Relaxed structures: WMoSe2Te2

The amount of As in WMoSe2Te2 was varied, by putting it in place of one Se atom (next to 3 W) in cells of 24 and 12 atoms. In each cell the atoms and the lattice relaxed.

As substituting for Se (next to 3 W) in WMoSe2Te2 (P3m1), 12.5% As, relaxed in rev-vdW-DF2 (VASP):
{"group": "P3m1", "cell": {"a": 6.857, "c": 13.409}, "sites": [["As", "1a", 0, 0, 0.1118], ["Mo", "1a", 0, 0, 0.7669], ["Mo", "3d", 0.5002, 0.0004, 0.7679], ["Se", "1b", "1/3", "2/3", 0.8878], ["Se", "3d", 0.3313, 0.1657, 0.888], ["Se", "3d", 0.5004, 0.0008, 0.1122], ["Te", "1a", 0, 0, 0.3725], ["Te", "1b", "1/3", "2/3", 0.6284], ["Te", "3d", 0.0011, 0.5005, 0.3724], ["Te", "3d", 0.3339, 0.1669, 0.6279], ["W", "1b", "1/3", "2/3", 0.232], ["W", "3d", 0.3318, 0.1659, 0.2319]]}

As substituting for Se (next to 3 W) in WMoSe2Te2 (P3m1), 25% As, spin-polarized, relaxed in rev-vdW-DF2 (VASP):
12
Lattice="1.7108 -2.9631 0 1.7108 2.9631 0 0 0 26.9475" pbc="T T T"
As 1.711 -0.988 1.49
W 1.711 0.988 3.092
Te 1.711 -0.988 5.011
Te 1.711 0.988 8.427
Mo 1.711 -0.988 10.302
Se 1.711 0.988 11.919
Se 1.711 -0.988 15.009
W 1.711 0.988 16.639
Te 1.711 -0.988 18.519
Te 1.711 0.988 21.97
Mo 1.711 -0.988 23.841
Se 1.711 0.988 25.465
